Orthorhombic HfNbMo from first principles

This crystal was derived from ZrNbMo (Imma) by replacing Zr by Hf.

Method
r2SCAN: meta-GGA DFT (our DFT code), gave the structure
PBEsol: plane-wave DFT (our DFT code), relaxed for itself

Computing times, on virtual CPUs of a shared AMD EPYC server
Method | k-points | One run
r2SCAN (our DFT code) | 9×9×9 | 96 s on 1 CPU
PBEsol (our DFT code) | 9×9×9 | 59 s on 1 CPU
OFR2 (VASP) | 9×9×9 | not given
r2SCAN+SOC (our DFT code) | 9×9×9 | 2.1 min on 2 CPUs
HSE06 (our DFT code) | 7×7×7 | 48 s on 6 CPUs
HSEsol (our DFT code) | 7×7×7 | 50 s on 6 CPUs
One run is the wall time to compute the 6-atom cell from scratch, at fixed geometry with those k-points, plus any analysis of its bands, orbitals and charges, which differs between methods.

The plasma energy is the unscreened one, from the bands' slopes on the Fermi surface, which was sampled on a fine grid of its own, and not on the k-mesh. It is not the plasmon's energy, which is shifted by transitions between bands. Among metals that have been measured, Drude fits to optical data mostly come within 10% of such values for simple and noble metals. They are up to about 40% lower for transition metals and their compounds, and lower still for strongly correlated ones. The mean over directions is a root mean square. Spin-orbit coupling can matter with Hf: in tests on metals with 5d elements, it lowered the plasma energy by 5% typically and 17% at most. The resistivity is only the part that phonons cause in a perfect, ordered crystal, by the Boltzmann equation with harmonic phonons and no thermal expansion. In tests, half of 74 compounds measured 1.1 to 2 times r2SCAN's value, or 1.2 to 2.1 times PBEsol's, in part from their defects. A quarter measured more, carbides often several times as much, and a few about a third less than was computed. Spin-orbit coupling is left out, and can matter with Hf: in tests with Ta, W, Re, Ir and Pt, leaving it out put the resistivity 4 to 36% low. The mean over directions is the inverse of the mean conductivity, and is near a polycrystal's value.

Properties
Property | Method and value
Formation energy (eV/atom) | r2SCAN gives −0.095, PBEsol gives −0.086
Volume per atom (Å³) | r2SCAN gives 18.81, PBEsol gives 18.36
Resistivity from phonons at 300 K (mean over directions), in μΩ cm | r2SCAN gives 24.4, PBEsol gives 20.1
Drude plasma energy (mean over directions), in eV | r2SCAN gives 4.72, PBEsol gives 4.71

It has no band gap in r2SCAN, and the states at the Fermi level are mainly Hf d, Nb d and Mo d. It has none in HSE06 or HSEsol either.

Stability
At 0 K, r2SCAN finds no imaginary vibration in a supercell of 48 atoms.

Structure
data_HfNbMo
_symmetry_space_group_name_H-M 'Imma'
_symmetry_Int_Tables_number 74
_cell_length_a 5.349
_cell_length_b 5.527
_cell_length_c 7.635
_cell_angle_alpha 90
_cell_angle_beta 90
_cell_angle_gamma 90
loop_
_atom_site_label
_atom_site_fract_x
_atom_site_fract_y
_atom_site_fract_z
Hf1 0 0.25 0.3762
Nb1 0 0 0
Mo1 0.25 0.25 0.75